Crystal record: PdPbBi (I4mm)

The starting structure is that of Bi2Pd (I4/mmm), with half of the Bi replaced by Pb in one ordered arrangement.

The geometry is from PBE+D3(BJ) (VASP, 450 eV cutoff) under symmetry constraints.

Computing times, on virtual CPUs of a shared server
Method | k-points | One run
PBE+D3(BJ) (VASP) | 14×14×14 | 4 min on 2 CPUs
r2SCAN (VASP) | 14×14×14 | 19 min on 2 CPUs
One run is the wall time to compute the 3-atom cell from scratch, at fixed geometry with those k-points, plus any analysis of its bands, orbitals and charges, which differs between methods.

The density of states is a broadened average over interpolated bands, and can be 20% or more from the value at the Fermi level itself. The Fermi velocity is from interpolated bands, which at times puts it 10 to 20% too low.

Method | Formation energy (eV/atom) | Volume per atom (Å³) | Density of states at E_F (states/eV per atom) | Mean Fermi velocity (10⁵ m/s)
PBE+D3(BJ) | −0.215 | 23.99 | 0.41 | 8.7

It has no band gap in PBE+D3(BJ). Local-orbital optB88-vdW in the program CP2K disagrees on the volume per atom, giving 26.76 Å³.

The crystal is tetragonal (I4mm). Its primitive cell in JSON:
{"lattice_angstrom": [[-1.6814, 1.6814, 6.3634], [1.6814, -1.6814, 6.3634], [1.6814, 1.6814, -6.3634]], "species": ["Pd", "Pb", "Bi"], "fractional": [[0.9961, 0.9961, 0.0], [0.6407, 0.6407, 0.0], [0.3631, 0.3631, 0.0]]}